Crystal record: CVMo (P-3m1)

This crystal was built from CV2 (P-3m1) by making a 2 + 2 superlattice of V and Mo (0001) planes.

We optimised the atoms and lattice with plane-wave r2SCAN in VASP, keeping the symmetry. We then ran RPA@r2SCAN (VASP) on the result. For comparison we relaxed it with the machine-learned potential PET-MAD-S 1.6.

Computing times, on virtual CPUs of a shared AMD EPYC server
Method | k-points | One run
r2SCAN (VASP) | 16×16×4 | not given
r2SCAN (GPAW) | 16×16×4 | 97 s on 6 CPUs
v2-sregTM (VASP) | 16×16×4 | not given
RPA@r2SCAN (VASP) | n/a | not given
PET-MAD-S 1.6 | n/a | under 1 s on 1 CPU
One run is the wall time to compute the 6-atom cell from scratch, at fixed geometry with those k-points, plus any analysis of its bands, orbitals and charges, which differs between methods. The RPA's time for a cell covers about twenty starts of its program, on the primitive cell and several k-meshes, which count as one run.

The formation energy's elemental references include diamond-cubic C. The RPA's numerical error is about 5 meV per atom in a crystal with a clear gap and 15 in one without, or at times three times that, so it doesn't resolve smaller differences. The density of states is a broadened average over interpolated bands, and can be 20% or more from the value at the Fermi level itself.

Formation energy (eV/atom): r2SCAN gives −0.377, RPA@r2SCAN gives −0.313, PET-MAD-S 1.6 gives −0.357
Volume per atom (Å³): r2SCAN gives 11.68, PET-MAD-S 1.6 gives 11.64
Bulk modulus (GPa): PET-MAD-S 1.6 gives 233
Density of states within 0.4 eV of E_F (states/eV per atom): r2SCAN gives 0.50

It has no band gap in r2SCAN, and the states at the Fermi level are mainly V d and Mo d.

At 0 K, PET-MAD-S 1.6 finds no imaginary vibration in a supercell of 24 atoms.

data_CVMo
_symmetry_space_group_name_H-M 'P-3m1'
_symmetry_Int_Tables_number 164
_cell_length_a 2.974
_cell_length_b 2.974
_cell_length_c 9.146
_cell_angle_alpha 90
_cell_angle_beta 90
_cell_angle_gamma 120
loop_
_atom_site_label
_atom_site_fract_x
_atom_site_fract_y
_atom_site_fract_z
C1 0 0 0.263
Mo1 0.6667 0.3333 0.1272
V1 0.3333 0.6667 0.3785